Relaxed structures: TiNbSiGe

In TiNbSiGe, every Nb atom was replaced by V or Hf. Each began in the structure of TiNbSiGe, and the atoms and the lattice relaxed within its symmetry.

TiNbSiGe (Cmm2), relaxed in PBEsol:
{"group": "Cmm2", "cell": {"a": 3.574, "b": 4.593, "c": 7.541}, "sites": [["Ge", "2a", 0, 0, 0.7434], ["Nb", "2b", 0, 0.5, 0.0077], ["Si", "2a", 0, 0, 0.2572], ["Ti", "2b", 0, 0.5, 0.4918]]}

TiVSiGe (Cmm2), relaxed in PBEsol:
{"group": "Cmm2", "cell": {"a": 3.482, "b": 4.364, "c": 7.41}, "sites": [["Ge", "2a", 0, 0, 0.7588], ["Si", "2a", 0, 0, 0.242], ["Ti", "2b", 0, 0.5, 0.4908], ["V", "2b", 0, 0.5, 0.0084]]}

TiHfSiGe (Cmm2), unstable to distortion according to a learned potential, relaxed in PBEsol:
{"group": "Cmm2", "cell": {"a": 3.76, "b": 4.57, "c": 7.563}, "sites": [["Ge", "2a", 0, 0, 0.7375], ["Hf", "2b", 0, 0.5, 0.008], ["Si", "2a", 0, 0, 0.2626], ["Ti", "2b", 0, 0.5, 0.4919]]}

TiVSiGe (Cmm2), held on the lattice of TiNbSiGe, relaxed in r2SCAN:
{"group": "Cmm2", "cell": {"a": 3.608, "b": 4.64, "c": 7.549}, "sites": [["Ge", "2a", 0, 0, 0.7598], ["Si", "2a", 0, 0, 0.2413], ["Ti", "2b", 0, 0.5, 0.4891], ["V", "2b", 0, 0.5, 0.0098]]}

TiVSiGe (Cmm2), held on the lattice of TiNbSiGe, relaxed in PBEsol:
{"group": "Cmm2", "cell": {"a": 3.574, "b": 4.593, "c": 7.541}, "sites": [["Ge", "2a", 0, 0, 0.7596], ["Si", "2a", 0, 0, 0.2413], ["Ti", "2b", 0, 0.5, 0.4895], ["V", "2b", 0, 0.5, 0.0097]]}
